Relaxed structures: W4C3Si

The amount of N in W4C3Si was varied, by putting it in place of one C atom (site 1 of 2) in cells of 48 and 16 atoms. In each cell the atoms and the lattice relaxed.

W4C3Si (P63/mmc), relaxed in PBEsol (our DFT code):
{"group": "P6_3/mmc", "cell": {"a": 3.066, "c": 22.512}, "sites": [["C", "2a", 0, 0, 0], ["C", "4f", "1/3", "2/3", 0.6132], ["Si", "2c", "1/3", "2/3", 0.25], ["W", "4e", 0, 0, 0.1644], ["W", "4f", "1/3", "2/3", 0.057]]}

W4C3Si (P63/mmc), relaxed in LDA (VASP):
{"group": "P6_3/mmc", "cell": {"a": 3.056, "c": 22.446}, "sites": [["C", "2a", 0, 0, 0], ["C", "4f", "1/3", "2/3", 0.6133], ["Si", "2c", "1/3", "2/3", 0.25], ["W", "4e", 0, 0, 0.1648], ["W", "4f", "1/3", "2/3", 0.0568]]}

W4C3Si (P63/mmc), relaxed in r2SCAN+SOC (our DFT code):
{"group": "P6_3/mmc", "cell": {"a": 3.076, "c": 22.537}, "sites": [["C", "2a", 0, 0, 0], ["C", "4f", "1/3", "2/3", 0.6135], ["Si", "2c", "1/3", "2/3", 0.25], ["W", "4e", 0, 0, 0.1659], ["W", "4f", "1/3", "2/3", 0.0564]]}

W4C3Si (P63/mmc), relaxed in mBEEF (VASP):
{"group": "P6_3/mmc", "cell": {"a": 3.105, "c": 22.038}, "sites": [["C", "2a", 0, 0, 0], ["C", "4f", "1/3", "2/3", 0.6134], ["Si", "2c", "1/3", "2/3", 0.25], ["W", "4e", 0, 0, 0.1615], ["W", "4f", "1/3", "2/3", 0.0603]]}

W4C3Si (P63/mmc), relaxed in HSE06 (our DFT code):
{"group": "P6_3/mmc", "cell": {"a": 3.112, "c": 22.146}, "sites": [["C", "2a", 0, 0, 0], ["C", "4f", "1/3", "2/3", 0.6141], ["Si", "2c", "1/3", "2/3", 0.25], ["W", "4e", 0, 0, 0.1609], ["W", "4f", "1/3", "2/3", 0.0601]]}

N substituting for C (site 1 of 2) in W4C3Si (P63/mmc), 16.7% N, relaxed in r2SCAN (our DFT code):
16
Lattice="3.0815 0 0 -1.5407 2.6686 0 0 0 22.4437" pbc="T T T"
W 0 1.779 1.221
C 1.541 0.89 2.54
W 0 0 3.792
Si 0 1.779 5.615
W 0 0 7.467
C 1.541 0.89 8.666
W 0 1.779 9.953
C 0 0 11.212
W 1.541 0.89 12.466
C 0 1.779 13.762
W 0 0 14.965
Si 1.541 0.89 16.819
W 0 0 18.606
N 0 1.779 19.873
W 1.541 0.89 21.39
C 0 0 22.424

N substituting for C (site 1 of 2) in W4C3Si (P63/mmc), 16.7% N, relaxed in PBEsol (our DFT code):
16
Lattice="3.06 0 0 -1.53 2.6501 0 0 0 22.5102" pbc="T T T"
W 0 1.767 1.244
C 1.53 0.883 2.532
W 0 0 3.732
Si 0 1.767 5.625
W 0 0 7.539
C 1.53 0.883 8.698
W 0 1.767 9.969
C 0 0 11.253
W 1.53 0.883 12.536
C 0 1.767 13.804
W 0 0 14.961
Si 1.53 0.883 16.88
W 0 0 18.73
N 0 1.767 19.949
W 1.53 0.883 21.382
C 0 0 22.502

N substituting for C (site 1 of 2) in W4C3Si (P63/mmc), 16.7% N, relaxed in LDA (VASP):
16
Lattice="3.0517 0 0 -1.5259 2.6429 0 0 0 22.4207" pbc="T T T"
W 0 1.762 1.235
C 1.526 0.881 2.521
W 0 0 3.716
Si 0 1.762 5.6
W 0 0 7.502
C 1.526 0.881 8.662
W 0 1.762 9.931
C 0 0 11.21
W 1.526 0.881 12.487
C 0 1.762 13.755
W 0 0 14.912
Si 1.526 0.881 16.82
W 0 0 18.661
N 0 1.762 19.872
W 1.526 0.881 21.283
C 0 0 22.41

N substituting for C (site 1 of 2) in W4C3Si (P63/mmc), 16.7% N, relaxed in r2SCAN+SOC (our DFT code):
16
Lattice="3.0782 0 0 -1.5391 2.6658 0 0 0 22.4845" pbc="T T T"
W 0 1.777 1.222
C 1.539 0.889 2.544
W 0 0 3.8
Si 0 1.777 5.626
W 0 0 7.479
C 1.539 0.889 8.683
W 0 1.777 9.978
C 0 0 11.232
W 1.539 0.889 12.48
C 0 1.777 13.783
W 0 0 14.992
Si 1.539 0.889 16.847
W 0 0 18.64
N 0 1.777 19.911
W 1.539 0.889 21.432
C 0 0 22.469

N substituting for C (site 1 of 2) in W4C3Si (P63/mmc), 16.7% N, relaxed in mBEEF (VASP):
16
Lattice="3.0503 0 0 -1.5252 2.6417 0 0 0 22.5146" pbc="T T T"
C 0 0 0.002
W 0 1.761 1.237
C 1.525 0.881 2.55
W 0 0 3.783
Si 0 1.761 5.639
W 0 0 7.535
C 1.525 0.881 8.696
W 0 1.761 9.959
C 0 0 11.247
W 1.525 0.881 12.529
C 0 1.761 13.792
W 0 0 14.955
Si 1.525 0.881 16.853
W 0 0 18.668
N 0 1.761 19.926
W 1.525 0.881 21.487

N substituting for C (site 1 of 2) in W4C3Si (P63/mmc), 16.7% N, relaxed in HSE06 (our DFT code):
16
Lattice="3.0641 0 0 -1.5321 2.6536 0 0 0 22.3786" pbc="T T T"
W 0 1.769 1.243
C 1.532 0.885 2.535
W 0 0 3.768
Si 0 1.769 5.601
W 0 0 7.453
C 1.532 0.885 8.652
W 0 1.769 9.961
C 0 0 11.177
W 1.532 0.885 12.387
C 0 1.769 13.708
W 0 0 14.915
Si 1.532 0.885 16.768
W 0 0 18.556
N 0 1.769 19.825
W 1.532 0.885 21.294
C 0 0 22.373
